Relaxed structures: In3GaP3As

One point defect at a time was put into In3GaP3As: P vacancy (next to 4 In); As vacancy. The perfect cell has 32 atoms. Its lattice was held, and the atoms relaxed.

A neutral P vacancy (next to 4 In) in In3GaP3As (P3m1), 32-atom cell, spin-polarized, relaxed in r2SCAN (VASP):
{"group": "P3m1", "cell": {"a": 8.24, "c": 13.612}, "sites": [["As", "1c", "2/3", "1/3", 0.0708], ["As", "3d", 0.1557, 0.3115, 0.0604], ["Ga", "1a", 0, 0, 0.5019], ["Ga", "3d", 0.0013, 0.5007, 0.5018], ["In", "1a", 0, 0, 0.9463], ["In", "1c", "2/3", "1/3", 0.2637], ["In", "1c", "2/3", "1/3", 0.7413], ["In", "3d", 0.0039, 0.502, 0.0005], ["In", "3d", 0.1646, 0.3293, 0.2566], ["In", "3d", 0.1649, 0.3298, 0.749], ["P", "1a", 0, 0, 0.3277], ["P", "1c", "2/3", "1/3", 0.5523], ["P", "3d", 0.0035, 0.5017, 0.3256], ["P", "3d", 0.1654, 0.3308, 0.5577], ["P", "3d", 0.5017, 0.0033, 0.8115]]}

A neutral P vacancy (next to 4 In) in In3GaP3As (P3m1), 32-atom cell, spin-polarized, relaxed in PBEsol (VASP):
{"group": "P3m1", "cell": {"a": 8.211, "c": 13.551}, "sites": [["As", "1c", "2/3", "1/3", 0.0714], ["As", "3d", 0.153, 0.306, 0.0592], ["Ga", "1a", 0, 0, 0.5031], ["Ga", "3d", 0.0015, 0.5007, 0.5023], ["In", "1a", 0, 0, 0.9382], ["In", "1c", "2/3", "1/3", 0.2645], ["In", "1c", "2/3", "1/3", 0.7411], ["In", "3d", 0.0052, 0.5026, 0.0018], ["In", "3d", 0.1643, 0.3285, 0.2561], ["In", "3d", 0.1657, 0.3313, 0.7495], ["P", "1a", 0, 0, 0.3283], ["P", "1c", "2/3", "1/3", 0.5519], ["P", "3d", 0.0041, 0.5021, 0.3254], ["P", "3d", 0.1655, 0.331, 0.5581], ["P", "3d", 0.502, 0.004, 0.8126]]}

A neutral As vacancy in In3GaP3As (P3m1), 32-atom cell, spin-polarized, relaxed in r2SCAN (VASP):
{"group": "P3m1", "cell": {"a": 8.24, "c": 13.612}, "sites": [["As", "3d", 0.5056, 0.0112, 0.0605], ["Ga", "1b", "1/3", "2/3", 0.5007], ["Ga", "3d", 0.3392, 0.1696, 0.5011], ["In", "1a", 0, 0, 0.3017], ["In", "1a", 0, 0, 0.7351], ["In", "1b", "1/3", "2/3", 0.9992], ["In", "3d", 0.0009, 0.5004, 0.7443], ["In", "3d", 0.007, 0.5035, 0.2522], ["In", "3d", 0.2846, 0.1423, 0.9961], ["P", "1a", 0, 0, 0.5457], ["P", "1b", "1/3", "2/3", 0.3256], ["P", "1b", "1/3", "2/3", 0.8094], ["P", "3d", 0.001, 0.5005, 0.5535], ["P", "3d", 0.3293, 0.1647, 0.8064], ["P", "3d", 0.3455, 0.1728, 0.324]]}

A neutral As vacancy in In3GaP3As (P3m1), 32-atom cell, spin-polarized, relaxed in PBEsol (VASP):
{"group": "P3m1", "cell": {"a": 8.211, "c": 13.551}, "sites": [["As", "3d", 0.1732, 0.3465, 0.0599], ["Ga", "1a", 0, 0, 0.5014], ["Ga", "3d", 0.0067, 0.5034, 0.5016], ["In", "1a", 0, 0, 0.0003], ["In", "1c", "2/3", "1/3", 0.3066], ["In", "1c", "2/3", "1/3", 0.7336], ["In", "3d", 0.163, 0.3259, 0.2521], ["In", "3d", 0.1658, 0.3317, 0.7441], ["In", "3d", 0.5255, 0.051, 0.9952], ["P", "1a", 0, 0, 0.3258], ["P", "1a", 0, 0, 0.8102], ["P", "1c", "2/3", "1/3", 0.5441], ["P", "3d", 0.0139, 0.5069, 0.3242], ["P", "3d", 0.166, 0.3321, 0.5536], ["P", "3d", 0.5022, 0.0043, 0.8059]]}
